Relaxed structures: La2Pt3Pd4

In La2Pt3Pd4, every Pt atom was replaced by Ni, Ru or Ir. Each began in the structure of La2Pt3Pd4, and the atoms and the lattice relaxed within its symmetry.

La2Pt3Pd4 (Fmmm), unstable to distortion according to a learned potential, relaxed in PBEsol:
{"group": "Fmmm", "cell": {"a": 5.247, "b": 9.276, "c": 13.59}, "sites": [["La", "8i", 0, 0, 0.3643], ["Pd", "16m", 0, 0.1663, 0.1711], ["Pt", "4a", 0, 0, 0], ["Pt", "8e", 0.25, 0.25, 0]]}

La2Ni3Pd4 (Fmmm), unstable to distortion according to a learned potential, relaxed in PBEsol:
{"group": "Fmmm", "cell": {"a": 5.022, "b": 8.959, "c": 13.218}, "sites": [["La", "8i", 0, 0, 0.3676], ["Ni", "4a", 0, 0, 0], ["Ni", "8e", 0.25, 0.25, 0], ["Pd", "16m", 0, 0.1689, 0.1637]]}

La2Ru3Pd4 (Fmmm), unstable to distortion according to a learned potential, relaxed in PBEsol:
{"group": "Fmmm", "cell": {"a": 5.086, "b": 9.226, "c": 13.661}, "sites": [["La", "8i", 0, 0, 0.3651], ["Pd", "16m", 0, 0.1732, 0.1674], ["Ru", "4a", 0, 0, 0], ["Ru", "8e", 0.25, 0.25, 0]]}

La2Ir3Pd4 (Fmmm), unstable to distortion according to a learned potential, relaxed in PBEsol:
{"group": "Fmmm", "cell": {"a": 5.211, "b": 9.259, "c": 13.514}, "sites": [["Ir", "4a", 0, 0, 0], ["Ir", "8e", 0.25, 0.25, 0], ["La", "8i", 0, 0, 0.368], ["Pd", "16m", 0, 0.1738, 0.1669]]}

La2Ni3Pd4 (Fmmm), held on the lattice of La2Pt3Pd4, relaxed in r2SCAN:
{"group": "Fmmm", "cell": {"a": 5.293, "b": 9.331, "c": 13.784}, "sites": [["La", "8i", 0, 0, 0.3647], ["Ni", "4a", 0, 0, 0], ["Ni", "8e", 0.25, 0.25, 0], ["Pd", "16m", 0, 0.1761, 0.1587]]}

La2Ni3Pd4 (Fmmm), held on the lattice of La2Pt3Pd4, relaxed in PBEsol:
{"group": "Fmmm", "cell": {"a": 5.247, "b": 9.275, "c": 13.589}, "sites": [["La", "8i", 0, 0, 0.3645], ["Ni", "4a", 0, 0, 0], ["Ni", "8e", 0.25, 0.25, 0], ["Pd", "16m", 0, 0.1753, 0.1597]]}
